Relaxed structures: NbSe2

Sheets with different numbers of (0001) layers were taken from layered NbSe2, stacked as in the bulk. Each sheet stands free in vacuum, and its atoms and in-plane lattice relaxed.

A sheet of NbSe2 (P-3m1), 4 layers, relaxed in PBE+D3(BJ) (VASP):
12
Lattice="3.4231 0 0 -1.7116 2.9645 0 0 0 34.6669" pbc="T T F"
Se 1.712 0.988 6.491
Nb 0 0 8.191
Se 0 1.976 9.866
Se 1.712 0.988 12.605
Nb 0 0 14.289
Se 0 1.976 15.972
Se 1.712 0.988 18.694
Nb 0 0 20.377
Se 0 1.976 22.062
Se 1.712 0.988 24.801
Nb 0 0 26.476
Se 0 1.976 28.176
